Relaxed structures: Ga2Ge2O7

In Ga2Ge2O7, one Ge atom in 6 was replaced by Al, Nb or In. All runs used one cell of 33 atoms, in which the atoms and the lattice relaxed.

Ga2Ge2O7 (C2/m), relaxed in r2SCAN (our DFT code):
{"group": "C2/m", "cell": {"a": 6.118, "b": 8.45, "c": 4.888, "beta": 101.83}, "sites": [["Ga", "4g", 0, 0.309, 0], ["Ge", "4i", 0.2486, 0, 0.3945], ["O", "2c", 0, 0, 0.5], ["O", "4i", 0.071, 0.5, 0.2645], ["O", "8j", 0.2362, 0.1771, 0.2019]]}

Ga2Ge2O7 (C2/m), relaxed in vdW-DF3-opt2 (Quantum ESPRESSO):
{"group": "C2/m", "cell": {"a": 6.156, "b": 8.498, "c": 4.906, "beta": 101.68}, "sites": [["Ga", "4g", 0, 0.308, 0], ["Ge", "4i", 0.2492, 0, 0.3948], ["O", "2c", 0, 0, 0.5], ["O", "4i", 0.0702, 0.5, 0.2635], ["O", "8j", 0.2378, 0.1785, 0.204]]}

Ga2Ge2O7 (C2/m), relaxed in r2SCAN+D3(BJ) (our DFT code):
{"group": "C2/m", "cell": {"a": 6.108, "b": 8.426, "c": 4.878, "beta": 101.8}, "sites": [["Ga", "4g", 0, 0.3088, 0], ["Ge", "4i", 0.2489, 0, 0.3948], ["O", "2c", 0, 0, 0.5], ["O", "4i", 0.0708, 0.5, 0.2641], ["O", "8j", 0.2366, 0.1777, 0.2028]]}

Ga2Ge2O7 (C2/m), relaxed in HISS (our DFT code):
{"group": "C2/m", "cell": {"a": 6.154, "b": 8.326, "c": 4.861, "beta": 103.02}, "sites": [["Ga", "4g", 0, 0.31, 0], ["Ge", "4i", 0.2442, 0, 0.3967], ["O", "2c", 0, 0, 0.5], ["O", "4i", 0.0726, 0.5, 0.2645], ["O", "8j", 0.2344, 0.1759, 0.2008]]}

Al substituting for Ge in Ga2Ge2O7 (C2/m), 1 in 6, spin-polarized, relaxed in r2SCAN (our DFT code):
33
Lattice="-5.1116 0 -4.7996 -4.0361 4.2228 4.7724 4.0361 4.2228 -4.7724" pbc="T T T"
Al 0.188 4.223 -7.756
O -1.512 4.223 -7.235
Ge -3.222 4.223 -6.71
O 0.845 4.223 -6.062
O -3.202 2.699 -5.855
O -3.202 5.747 -5.855
Ga -2.07 1.621 -4.781
Ga -5.125 2.613 -4.761
Ga -5.125 5.833 -4.761
Ga -2.07 6.824 -4.781
O -3.909 1.531 -3.853
O -3.909 6.914 -3.853
O -0.862 2.756 -3.79
O -0.862 5.69 -3.79
O -4.791 4.223 -3.572
O 1.213 4.223 -3.562
Ge -0.995 4.223 -2.846
O -2.485 4.223 -2.019
Ge -4.202 4.223 -1.882
O -6.297 4.223 -1.321
O -0.054 4.223 -1.288
O -1.24 1.526 -0.977
O -1.24 6.92 -0.977
O -4.335 2.72 -0.948
O -4.335 5.725 -0.948
Ga -3.052 1.598 -0.029
Ga -3.052 6.847 -0.029
O -1.803 2.749 0.966
O -1.803 5.696 0.966
O -6.005 4.223 1.24
Ge -2.019 4.223 1.903
O -3.667 4.223 2.258
Ge -5.254 4.223 2.911

Nb substituting for Ge in Ga2Ge2O7 (C2/m), 1 in 6, relaxed in r2SCAN (our DFT code):
33
Lattice="-5.1797 0 -4.6617 -4.5073 4.1203 5.0748 4.5073 4.1203 -5.0748" pbc="T T T"
Nb 0.371 4.12 -7.591
O -1.259 4.12 -6.681
Ge -2.98 4.12 -6.405
O 1.286 4.12 -5.829
O -3.229 2.626 -5.507
O -3.229 5.615 -5.507
Ga 1.106 2.593 -4.663
Ga 1.106 5.648 -4.663
O -0.672 2.698 -3.882
O -0.672 5.543 -3.882
O -4.334 1.489 -3.515
O -4.334 6.751 -3.515
O -5.221 4.12 -3.271
O 1.44 4.12 -3.333
Ge -0.945 4.12 -2.833
O -2.651 4.12 -2.56
Ge -4.188 4.12 -1.803
O -0.882 1.46 -1.344
O -0.882 6.781 -1.344
O -0.232 4.12 -1.181
O -6.819 4.12 -1.076
O -4.499 2.681 -0.803
O -4.499 5.559 -0.803
Ga -0.094 2.514 -0.072
Ga -0.094 5.727 -0.072
Ga -6.295 2.609 0.11
Ga -6.295 5.632 0.11
O -1.915 2.578 0.852
O -1.915 5.663 0.852
O -6.458 4.12 1.498
O -3.802 4.12 1.79
Ge -2.022 4.12 1.808
Ge -5.178 4.12 2.858

Nb substituting for Ge in Ga2Ge2O7 (C2/m), 1 in 6, relaxed in PBEsol (our DFT code):
33
Lattice="-5.1795 0 -4.7039 -4.4727 4.1359 5.0826 4.4727 4.1359 -5.0826" pbc="T T T"
Nb 0.3 4.136 -7.592
O -1.335 4.136 -6.721
Ge -3.077 4.136 -6.418
O 1.26 4.136 -5.864
O -3.259 2.614 -5.522
O -3.259 5.657 -5.522
Ga 1.097 2.588 -4.702
Ga 1.097 5.684 -4.702
O -0.675 2.689 -3.917
O -0.675 5.583 -3.917
O -4.346 1.477 -3.523
O -4.346 6.795 -3.523
O -5.198 4.136 -3.321
O 1.382 4.136 -3.346
Ge -0.898 4.136 -2.867
O -2.618 4.136 -2.587
Ge -4.165 4.136 -1.836
O -0.9 1.475 -1.357
O -0.9 6.797 -1.357
O -0.17 4.136 -1.193
O -6.796 4.136 -1.098
O -4.481 2.68 -0.841
O -4.481 5.591 -0.841
Ga -0.075 2.503 -0.073
Ga -0.075 5.769 -0.073
Ga -6.271 2.629 0.095
Ga -6.271 5.643 0.095
O -1.885 2.581 0.85
O -1.885 5.691 0.85
O -6.445 4.136 1.486
O -3.784 4.136 1.76
Ge -1.993 4.136 1.81
Ge -5.155 4.136 2.854

Nb substituting for Ge in Ga2Ge2O7 (C2/m), 1 in 6, relaxed in vdW-DF3-opt2 (Quantum ESPRESSO):
33
Lattice="-5.2147 0 -4.6948 -4.5096 4.1474 5.0796 4.5096 4.1474 -5.0796" pbc="T T T"
Nb 0.341 4.147 -7.601
O -1.296 4.147 -6.707
Ge -3.036 4.147 -6.432
O 1.284 4.147 -5.86
O -3.276 2.632 -5.539
O -3.276 5.663 -5.539
Ga -1.812 1.522 -4.977
Ga -1.812 6.773 -4.977
Ga 1.113 2.598 -4.687
Ga 1.113 5.697 -4.687
O -0.67 2.702 -3.905
O -0.67 5.593 -3.905
O -4.361 1.487 -3.531
O -4.361 6.808 -3.531
O -5.251 4.147 -3.298
O 1.425 4.147 -3.347
Ge -0.937 4.147 -2.854
O -2.675 4.147 -2.675
Ge -4.186 4.147 -1.833
O -0.917 1.481 -1.348
O -0.917 6.814 -1.348
O -0.238 4.147 -1.176
O -6.872 4.147 -1.068
O -4.508 2.689 -0.839
O -4.508 5.606 -0.839
Ga -0.086 2.52 -0.069
Ga -0.086 5.775 -0.069
O -1.905 2.585 0.872
O -1.905 5.71 0.872
O -6.493 4.147 1.509
O -3.821 4.147 1.762
Ge -2.023 4.147 1.828
Ge -5.189 4.147 2.867

Nb substituting for Ge in Ga2Ge2O7 (C2/m), 1 in 6, relaxed in r2SCAN+D3(BJ) (our DFT code):
33
Lattice="-5.1634 0 -4.6594 -4.4845 4.1106 5.0628 4.4845 4.1106 -5.0628" pbc="T T T"
Nb 0.366 4.111 -7.574
O -1.263 4.111 -6.658
Ge -2.984 4.111 -6.396
O 1.284 4.111 -5.817
O -3.23 2.616 -5.502
O -3.23 5.606 -5.502
Ga -1.789 1.508 -4.957
Ga 1.1 2.583 -4.659
Ga 1.1 5.638 -4.659
O -0.673 2.685 -3.878
O -0.673 5.536 -3.878
O -4.316 1.489 -3.507
O -4.316 6.732 -3.507
O -5.201 4.111 -3.272
O 1.422 4.111 -3.325
Ge -0.933 4.111 -2.833
O -2.64 4.111 -2.575
Ge -4.168 4.111 -1.808
O -0.884 1.46 -1.344
O -0.884 6.761 -1.344
O -0.233 4.111 -1.178
O -6.801 4.111 -1.077
O -4.48 2.672 -0.812
O -4.48 5.549 -0.812
Ga -0.088 2.504 -0.072
Ga -0.088 5.717 -0.072
Ga -6.274 2.603 0.106
O -1.901 2.566 0.855
O -1.901 5.655 0.855
O -6.434 4.111 1.49
O -3.788 4.111 1.774
Ge -2.008 4.111 1.804
Ge -5.157 4.111 2.848

In substituting for Ge in Ga2Ge2O7 (C2/m), 1 in 6, spin-polarized, relaxed in r2SCAN (our DFT code):
33
Lattice="-5.1434 0 -4.5972 -4.6525 4.027 5.1916 4.6525 4.027 -5.1916" pbc="T T T"
O -1.326 4.027 -8.02
In 0.688 4.027 -7.674
Ge -2.574 4.027 -6.827
O -2.733 2.554 -5.994
O -2.733 5.5 -5.994
O 1.215 4.027 -5.72
Ga 1.06 2.458 -4.692
Ga 1.06 5.596 -4.692
Ga -2.172 1.543 -4.591
Ga -2.172 6.511 -4.591
O -0.701 2.531 -3.856
O -0.701 5.523 -3.856
O -3.912 1.638 -3.817
O -3.912 6.416 -3.817
O 1.133 4.027 -3.271
O -5.284 4.027 -3.008
Ge -0.766 4.027 -2.781
O -2.538 4.027 -2.732
Ge -3.969 4.027 -1.757
O -0.988 1.446 -1.186
O -0.988 6.608 -1.186
O -0.323 4.027 -1.002
O -4.253 2.555 -0.91
O -4.253 5.499 -0.91
O -6.808 4.027 -0.665
Ga -0.314 2.47 0.183
Ga -0.314 5.583 0.183
O -2.05 2.534 1.093
O -2.05 5.52 1.093
O -6.532 4.027 1.849
O -3.855 4.027 2.18
Ge -2.072 4.027 2.172
Ge -5.28 4.027 3.154

In substituting for Ge in Ga2Ge2O7 (C2/m), 1 in 6, spin-polarized, relaxed in PBEsol (our DFT code):
33
Lattice="-5.1561 0 -4.6078 -4.6563 4.0279 5.195 4.6563 4.0279 -5.195" pbc="T T T"
O -1.332 4.028 -8.066
In 0.673 4.028 -7.684
Ge -2.563 4.028 -6.844
O -2.763 2.542 -6.017
O -2.763 5.514 -6.017
O 1.244 4.028 -5.737
Ga 1.064 2.461 -4.69
Ga 1.064 5.595 -4.69
Ga -2.179 1.555 -4.599
Ga -2.179 6.501 -4.599
O -0.701 2.532 -3.861
O -0.701 5.523 -3.861
O -3.912 1.651 -3.805
O -3.912 6.405 -3.805
O 1.138 4.028 -3.283
O -5.301 4.028 -3.011
Ge -0.766 4.028 -2.769
O -2.55 4.028 -2.749
Ge -3.98 4.028 -1.752
O -0.999 1.466 -1.203
O -0.999 6.59 -1.203
O -0.314 4.028 -0.988
O -4.282 2.545 -0.908
O -4.282 5.511 -0.908
O -6.82 4.028 -0.659
Ga -0.308 2.462 0.187
Ga -0.308 5.594 0.187
O -2.048 2.53 1.093
O -2.048 5.526 1.093
O -6.549 4.028 1.844
O -3.867 4.028 2.157
Ge -2.073 4.028 2.181
Ge -5.291 4.028 3.157

In substituting for Ge in Ga2Ge2O7 (C2/m), 1 in 6, spin-polarized, relaxed in r2SCAN+D3(BJ) (our DFT code):
33
Lattice="-5.1352 0 -4.5913 -4.6381 4.0155 5.1773 4.6381 4.0155 -5.1773" pbc="T T T"
O -1.327 4.016 -8.013
In 0.682 4.016 -7.654
Ge -2.572 4.016 -6.816
O -2.737 2.542 -5.986
O -2.737 5.489 -5.986
O 1.221 4.016 -5.707
Ga 1.056 2.45 -4.679
Ga 1.056 5.581 -4.679
Ga -2.168 1.54 -4.584
Ga -2.168 6.491 -4.584
O -3.904 1.636 -3.809
O -0.702 2.523 -3.847
O -0.702 5.508 -3.847
O -3.904 6.395 -3.809
O 1.129 4.016 -3.264
O -5.276 4.016 -3.005
Ge -0.766 4.016 -2.772
O -2.536 4.016 -2.729
Ge -3.965 4.016 -1.753
O -0.991 1.448 -1.188
O -0.991 6.583 -1.188
O -0.32 4.016 -0.997
O -4.252 2.542 -0.911
O -4.252 5.489 -0.911
O -6.792 4.016 -0.667
Ga -0.311 2.461 0.183
Ga -0.311 5.57 0.183
O -2.043 2.524 1.09
O -2.043 5.507 1.09
O -6.516 4.016 1.84
O -3.846 4.016 2.167
Ge -2.064 4.016 2.168
Ge -5.268 4.016 3.144

In substituting for Ge in Ga2Ge2O7 (C2/m), 1 in 6, spin-polarized, relaxed in HSE06 (our DFT code):
33
Lattice="-5.127 0 -4.5995 -4.6574 4.0448 5.2163 4.6574 4.0448 -5.2163" pbc="T T T"
O -1.365 4.045 -7.921
In 0.774 4.045 -7.681
Ge -2.722 4.045 -6.701
O -2.707 2.526 -6.012
O -2.707 5.563 -6.012
O 1.181 4.045 -5.718
Ga 1.057 2.451 -4.721
Ga 1.057 5.639 -4.721
Ga -2.179 1.534 -4.589
Ga -2.179 6.556 -4.589
O -0.702 2.548 -3.89
O -0.702 5.542 -3.89
O -3.928 1.606 -3.802
O -3.928 6.484 -3.802
O 1.117 4.045 -3.281
O -5.268 4.045 -3.021
Ge -0.776 4.045 -2.821
O -2.533 4.045 -2.749
Ge -3.957 4.045 -1.766
O -0.954 1.443 -1.204
O -0.954 6.647 -1.204
O -0.286 4.045 -1.035
O -4.207 2.572 -0.926
O -4.207 5.517 -0.926
O -6.783 4.045 -0.653
Ga -0.309 2.485 0.142
Ga -0.309 5.605 0.142
O -2.027 2.525 1.107
O -2.027 5.564 1.107
O -6.508 4.045 1.871
O -3.828 4.045 2.184
Ge -2.047 4.045 2.18
Ge -5.242 4.045 3.181

In substituting for Ge in Ga2Ge2O7 (C2/m), 1 in 6, spin-polarized, relaxed in HISS (our DFT code):
33
Lattice="-5.0968 0 -4.5727 -4.6277 4.0216 5.1834 4.6277 4.0216 -5.1834" pbc="T T T"
O -1.361 4.022 -7.895
In 0.773 4.022 -7.642
Ge -2.713 4.022 -6.669
O -2.662 2.522 -5.976
O -2.662 5.522 -5.976
O 1.157 4.022 -5.687
Ga 1.047 2.436 -4.695
Ga 1.047 5.608 -4.695
Ga -2.165 1.524 -4.564
Ga -2.165 6.519 -4.564
O -0.699 2.531 -3.859
O -0.699 5.512 -3.859
O -3.906 1.6 -3.783
O -3.906 6.443 -3.783
O 1.109 4.022 -3.263
O -5.241 4.022 -3.005
Ge -0.771 4.022 -2.805
O -2.514 4.022 -2.714
Ge -3.943 4.022 -1.764
O -0.948 1.428 -1.187
O -0.948 6.616 -1.187
O -0.279 4.022 -1.035
O -4.18 2.566 -0.917
O -4.18 5.477 -0.917
O -6.744 4.022 -0.656
Ga -0.31 2.474 0.141
Ga -0.31 5.569 0.141
O -2.021 2.515 1.1
O -2.021 5.529 1.1
O -6.47 4.022 1.858
O -3.804 4.022 2.192
Ge -2.039 4.022 2.165
Ge -5.221 4.022 3.158
